Relaxed structures: HfSn3Se6S2

In a sheet of HfSn3Se6S2, every Sn atom was replaced by Ti, Ge or Zr. Each began in the structure of HfSn3Se6S2, and the atoms and the in-plane lattice relaxed within its symmetry.

A sheet of HfTi3Se6S2, relaxed in PBEsol (GPAW):
12
Lattice="7.009 0 0 -3.5045 6.07 0 0 0 16.1512" pbc="T T F"
Se 1.752 1.017 6.533
Se 0.058 4.078 6.485
Se 3.447 4.078 6.485
S 5.257 0.944 6.696
Ti 0 0 8.076
Ti 3.505 0 8.076
Hf -1.752 3.035 8.076
Ti 1.752 3.035 8.076
S -1.752 5.126 9.455
Se 1.752 5.053 9.619
Se 0.058 1.992 9.666
Se 3.447 1.992 9.666

A sheet of HfGe3Se6S2, relaxed in PBEsol (GPAW):
12
Lattice="7.0793 0 0 -3.5396 6.2341 0 0 0 16.0832" pbc="T T F"
Se 1.77 1.048 6.547
Se 0.044 4.2 6.457
Se 3.496 4.2 6.457
S 5.309 1.011 6.663
Ge 0 0 8.042
Ge 3.54 0 8.042
Hf -1.77 3.117 8.042
Ge 1.77 3.117 8.042
S -1.77 5.223 9.421
Se 1.77 5.186 9.536
Se 0.044 2.034 9.626
Se 3.496 2.034 9.626

A sheet of HfZr3Se6S2, relaxed in PBEsol (GPAW):
12
Lattice="7.3996 0 0 -3.6998 6.4058 0 0 0 16.2555" pbc="T T F"
Se 1.85 1.071 6.526
Se -0.007 4.261 6.529
Se 3.707 4.261 6.529
S 5.55 1.081 6.738
Zr 0 0 8.128
Zr 3.7 0 8.128
Hf -1.85 3.203 8.128
Zr 1.85 3.203 8.128
S -1.85 5.324 9.517
Se -0.007 2.145 9.726
Se 3.707 2.145 9.726
Se 1.85 5.334 9.729

A sheet of HfTi3Se6S2, held on the lattice of HfSn3Se6S2, relaxed in PBEsol (GPAW):
12
Lattice="7.5078 0 0 -3.7539 6.4865 0 0 0 16.1747" pbc="T T F"
Se 1.877 1.092 6.648
Se 0.064 4.354 6.61
Se 3.69 4.354 6.61
S 5.631 1.015 6.828
Ti 0 0 8.087
Ti 3.754 0 8.087
Hf -1.877 3.243 8.087
Ti 1.877 3.243 8.087
S -1.877 5.471 9.347
Se 1.877 5.395 9.526
Se 0.064 2.133 9.565
Se 3.69 2.133 9.565
